Computed properties of Y2NiSiO6 (P4/mmm)

This crystal was derived from La2PtSiO6 (P4/mmm; itself made from LaCoO3 by substitution) by replacing Pt by Ni, then replacing La by Y.

We optimised the atoms and lattice with plane-wave PBE in VASP, keeping the symmetry. We then ran LAK (VASP) on the result. For comparison we relaxed it with the machine-learned potential PET-OMat-S.

Computing times, on virtual CPUs of a shared server
Method | k-points | One run
PBE (VASP) | 9×9×5 | 98 s on 12 CPUs
LAK (VASP) | 9×9×5 | 23 min on 6 CPUs
PET-OMat-S | n/a | under 1 s on 1 CPU
One run is the wall time to compute the 10-atom cell from scratch, at fixed geometry with those k-points, plus any analysis of its bands, orbitals and charges, which differs between methods.

A machine-learned potential finds that this structure, once disturbed, distorts and gains at least 209 meV per atom. The density of states is a broadened average over interpolated bands, and can be 20% or more from the value at the Fermi level itself. PBE often misses the gap of magnetic compounds like this one. The spins were started parallel, and another order may lie lower.

Tetragonal, P4/mmm (No. 123), with a = 3.692 Å, c = 7.596 Å
O 2g (0, 0, 0.274), 2f (0, 1/2, 0), 2e (0, 1/2, 1/2)
Si 1b (0, 0, 1/2)
Y 2h (1/2, 1/2, 0.229)
Ni 1a (0, 0, 0)

Method | Formation energy (eV/atom) | Spin moment per atom (μB) | Volume per atom (Å³) | Density of states at E_F (states/eV per atom)
PBE | −2.493 | 0.06 | 10.35 | 0.14
PET-OMat-S | n/a | n/a | 10.43 | n/a
LAK | n/a | 0.19 | n/a | 0.06

It has no band gap in PBE, and the states at the Fermi level are mainly Ni d.

At 0 K, PET-OMat-S finds it unstable, with imaginary vibration at the zone centre (down to 130i cm⁻¹).